Relaxed structures: RuB2

In RuB2, every B atom was replaced by C or Al. Each began in the structure of RuB2, and the atoms and the lattice relaxed within its symmetry.

RuB2 (Pmmn), relaxed in PBE (VASP):
{"group": "Pmmn", "origin": 2, "cell": {"a": 2.877, "b": 4.653, "c": 4.05}, "sites": [["B", "4e", 0.25, 0.0539, 0.6363], ["Ru", "2a", 0.25, 0.25, 0.1516]]}

RuB2 (Pmmn), relaxed in AM05 (SIESTA):
{"group": "Pmmn", "origin": 2, "cell": {"a": 2.851, "b": 4.621, "c": 4.017}, "sites": [["B", "4e", 0.25, 0.0524, 0.6384], ["Ru", "2a", 0.25, 0.25, 0.1509]]}

RuAl2 (Pmmn), unstable to distortion according to a learned potential, relaxed in PBE (VASP):
{"group": "Pmmn", "origin": 2, "cell": {"a": 4.142, "b": 5.821, "c": 4.175}, "sites": [["Al", "4e", 0.25, 0.0003, 0.7306], ["Ru", "2a", 0.25, 0.25, 0.2289]]}

RuC2 (Immm), held on the lattice of RuB2, relaxed in PBE (VASP):
{"group": "Immm", "cell": {"a": 2.877, "b": 4.05, "c": 4.653}, "sites": [["C", "4j", 0, 0.5, 0.1506], ["Ru", "2a", 0, 0, 0]]}
